Relaxed structures: Ta

The outermost plane of Ta on both faces of a (001) film of Ta was replaced by Ti, W or Au. The film has 6 atoms in its cell. They relaxed, at the in-plane lattice that an earlier step gave it.

A (001) film of Ta, about 10 Å thick, with W for the outermost Ta, relaxed in PBE (GPAW):
6
Lattice="3.3188 0 0 0 3.3188 0 0 0 20.94" pbc="T T F"
W 1.659 1.659 6.643
Ta 0 0 7.945
Ta 1.659 1.659 9.619
Ta 0 0 11.321
Ta 1.659 1.659 12.995
W 0 0 14.297
